Relaxed structures: ScTaO4

One point defect at a time was put into ScTaO4: O vacancy (next to 2 Sc and 1 Ta); Ta-on-Sc antisite; Ta vacancy. The perfect cell has 36 atoms. Its lattice was held, and the atoms relaxed.

ScTaO4 (I41md), relaxed in PBE (VASP):
{"group": "I4_1md", "cell": {"a": 6.795, "c": 6.327}, "sites": [["O", "8b", 0, 0.1928, 0.7663], ["O", "8b", 0, 0.1982, 0.2378], ["Sc", "4a", 0, 0, 0.5012], ["Ta", "4a", 0, 0, 0.9905]]}

A neutral O vacancy (next to 2 Sc and 1 Ta) in ScTaO4 (I41md), 36-atom cell, relaxed in PBE (VASP):
35
Lattice="0 6.7951 0 6.7951 0 0 -3.3976 -3.3976 -9.4908" pbc="T T T"
Ta 3.398 -0.109 -9.455
O -1.368 -0.003 -9.407
O 1.368 -0.003 -9.407
O 3.398 -1.252 -7.965
Sc 3.398 3.325 -7.942
O 0 -2.028 -7.823
Ta 0 0.05 -7.839
O 0 2.064 -7.849
O -1.312 0.025 -6.421
O 1.312 0.025 -6.421
Sc 3.398 0.035 -6.292
O -2.055 3.366 -6.274
Ta 0 3.425 -6.273
O 2.055 3.366 -6.274
O 0 2.098 -4.858
O 0 4.722 -4.861
O 3.398 -1.351 -4.67
Sc 0 0.023 -4.748
Ta 3.398 3.406 -4.695
O 3.398 1.35 -4.643
O 2.09 3.406 -3.273
O 4.705 3.406 -3.273
Sc 0 3.391 -3.18
O 1.354 -0.021 -3.087
Ta 3.398 -0.006 -3.09
O 5.441 -0.021 -3.087
O 3.398 1.321 -1.684
O 3.398 5.491 -1.658
O 0 2.028 -1.558
Sc 3.398 3.409 -1.595
Ta 0 -0.064 -1.535
O 0 4.738 -1.507
O 1.304 0.003 -0.09
O 5.491 0.003 -0.09
Sc 3.398 0.037 -0.002

A neutral Ta vacancy in ScTaO4 (I41md), 36-atom cell, spin-polarized, relaxed in PBE (VASP):
35
Lattice="0 6.7951 0 6.7951 0 0 -3.3976 -3.3976 -9.4908" pbc="T T T"
O -1.374 0.017 -9.366
O 1.347 -0.019 -9.388
Ta 3.41 0.018 -9.421
O 3.375 -1.312 -8.062
O 3.405 1.307 -8.01
O 0.023 -2.04 -7.858
Sc 3.43 3.398 -7.897
Ta 0.014 0.062 -7.834
O 0.084 2.026 -7.848
O -1.7 3.667 -6.735
O -1.295 -0.008 -6.424
O 1.31 -0.024 -6.412
O 2.084 3.42 -6.441
Sc 3.406 -0.059 -6.347
Ta 0.243 3.426 -6.225
O -0.075 2.092 -4.863
O 0.08 4.706 -4.779
Sc 0 0 -4.74
O 3.399 1.165 -4.674
O 3.422 -1.22 -4.636
O 4.478 3.472 -3.259
Sc -0.282 3.383 -3.222
O 1.336 0.01 -3.059
Ta 3.395 0.005 -3.114
O 5.46 0.009 -3.078
O 1.724 3.19 -2.785
O 3.398 5.444 -1.664
O 3.439 1.314 -1.637
Sc 3.373 3.378 -1.559
Ta -0.004 -0.021 -1.535
O -0.059 2.056 -1.526
O -0.106 4.744 -1.532
O 1.337 -0.029 -0.167
O 5.486 0.016 -0.109
Sc 3.398 6.772 -0.008
